Relaxed structures: Sc3As2Se

The As and Se atoms of Sc3As2Se were arranged in different patterns on the sites that they share. All patterns used one cell of 12 atoms with 6 of these sites, and the atoms and the lattice relaxed.

Sc3As2Se (C2/m), Immm order, relaxed in r2SCAN (VASP):
{"group": "C2/m", "cell": {"a": 6.702, "b": 11.631, "c": 3.872, "beta": 125.26}, "sites": [["As", "4h", 0, 0.1649, 0.5], ["Sc", "2a", 0, 0, 0], ["Sc", "4g", 0, 0.3262, 0], ["Se", "2d", 0, 0.5, 0.5]]}

Sc3As2Se (C2/m), Immm order, relaxed in PBEsol (VASP):
{"group": "C2/m", "cell": {"a": 6.624, "b": 11.489, "c": 3.827, "beta": 125.25}, "sites": [["As", "4h", 0, 0.1652, 0.5], ["Sc", "2a", 0, 0, 0], ["Sc", "4g", 0, 0.3275, 0], ["Se", "2d", 0, 0.5, 0.5]]}

Sc3As2Se (C2/c), relaxed in PBEsol (VASP):
{"group": "C2/c", "cell": {"a": 6.64, "b": 11.473, "c": 6.626, "beta": 109.52}, "sites": [["As", "4e", 0, 0.2478, 0.25], ["As", "4e", 0, 0.4163, 0.75], ["Sc", "4c", 0.25, 0.25, 0], ["Sc", "8f", 0.2408, 0.4139, 0.4995], ["Se", "4e", 0, 0.0816, 0.75]]}

Sc3As2Se (C2/m), C2/m order, relaxed in PBEsol (VASP):
{"group": "C2/m", "cell": {"a": 6.634, "b": 11.476, "c": 6.632, "beta": 109.46}, "sites": [["As", "2a", 0, 0, 0], ["As", "2d", 0, 0.5, 0.5], ["As", "4g", 0, 0.3314, 0], ["Sc", "4i", 0.2415, 0.5, 0.2429], ["Sc", "8j", 0.2492, 0.3362, 0.7565], ["Se", "4h", 0, 0.1662, 0.5]]}
